Ba2RuBiO6 (Fm-3m)

The starting structure is a calculated one from the Alexandria database (agm004922564).

VASP relaxed the cell in HSE06, with PBE PAW potentials (O, Ru_pv, Ba_sv_GW, Bi_d), a 520 eV cutoff, Gaussian smearing of 0.1 eV, 25% exact exchange screened at 0.2 1/Å, and energies, forces and stresses corrected to twice the k-points along each axis by r2SCAN's change. A copy was also relaxed with r2SCAN (VASP).

Computing times, on virtual CPUs of a shared Intel Xeon server
Method | k-points | One run
HSE06 (VASP) | 3×3×3 | not given
r2SCAN (VASP) | 7×7×7 | not given
r2SCAN+rVV10 (VASP) | 7×7×7 | not given
MVS (VASP) | 7×7×7 | not given
HSE03 (VASP) | 3×3×3 | not given
PBEsol+DMFT (w2dynamics) | 10×10×10 | 18 min on 8 CPUs
One run is the wall time to compute the 10-atom cell from scratch, at fixed geometry with those k-points, plus any analysis of its bands, orbitals and charges, which differs between methods. Semilocal runs correct the energies, forces and stresses of HSE06 (VASP) and HSE03 (VASP) for a coarse k-mesh, and a single run's time leaves them out. DMFT's k-points and times are for primitive cells, which can have fewer atoms, and one run covers its bands and all the iterations of its loop.

A machine-learned potential finds that this structure, once disturbed, distorts and gains at least 6 meV per atom. Spin-orbit coupling is left out of the properties listed below, though the crystal holds Bi. The HSE06 k-mesh is coarse, which can put its gap about 0.05 eV off. Bulk Ba2RuBiO6 was computed with parallel spins. At its relaxed geometry under PBEsol, one antiparallel start ends about 50 meV per magnetic atom lower, so the moment, gap and stability given are not the ground state's.

Method | Band gap (eV) | Formation energy (eV/atom) | Spin moment per atom (μB) | Volume per atom (Å³)
HSE06 | 1.34 | −1.894 | 0.30 | 15.15
r2SCAN | 0.65 | −2.085 | 0.30 | 15.31

PBEsol in the program VASP disagrees on the band gap, giving 0.21 eV. AM05 in the program Quantum ESPRESSO disagrees on the band gap, giving 0.27 eV. Dynamical mean-field theory (PBEsol+DMFT in w2dynamics; U = 4.8 eV and J = 0.62 eV on Ru d; a static U of 8 eV on O p) describes the paramagnet at 600 K. Such results depend on U and J, and a gap is typically 0.6 eV off. The paramagnet is an insulator, whose states are 6% Ru d just below the gap and 76% just above. It has a gap of about 0.6 eV and unscreened d moments of up to 2.5 μB.

At 0 K, the machine-learned potential MACE-MPA-0 finds it unstable, with imaginary vibration at the zone centre (down to 107i cm⁻¹).

The crystal is cubic (Fm-3m). Its primitive cell in extended XYZ format, in Å:
10
Lattice="0 4.2312 4.2312 4.2312 0 4.2312 4.2312 4.2312 0" pbc="T T T"
O 2.282 4.231 4.231
O 6.18 4.231 4.231
O 4.231 2.282 4.231
O 4.231 6.18 4.231
O 4.231 4.231 2.282
O 4.231 4.231 6.18
Ru 4.231 4.231 4.231
Ba 2.116 2.116 2.116
Ba 6.347 6.347 6.347
Bi 0 0 0